Relaxed structures: SnGeSeTe

Films of SnGeSeTe with (010) faces were cut to different thicknesses. Each has the bulk's composition, and bare surfaces. Indices refer to the conventional cell of the ordered crystal (Cm). On the hexagonal axes of the simpler crystal in which Ge and Sn aren't told apart, (010) is of the type {11-20}. The in-plane lattice was held at the bulk's, and all atoms relaxed.

The (010) surface of SnGeSeTe (R3m), 8.4 Å film, relaxed in PBEsol (GPAW):
16
Lattice="7.3609 0.0015 0 -2.3685 6.8279 0 0 0 19.2728" pbc="T T F"
Te 1.437 1.598 6.414
Sn 5.943 3.3 6.638
Se 3.713 4.912 6.596
Ge 3.704 0.039 6.803
Ge 2.538 3.337 8.273
Sn 4.882 6.727 8.339
Se 4.893 1.551 8.535
Te 0.209 4.993 8.523
Te 1.393 1.579 10.75
Se 3.708 4.965 10.738
Sn 6.066 3.313 10.934
Ge 1.354 6.751 11
Ge 2.52 3.453 12.47
Sn 4.759 6.714 12.635
Se 4.897 1.498 12.677
Te 0.253 5.012 12.859
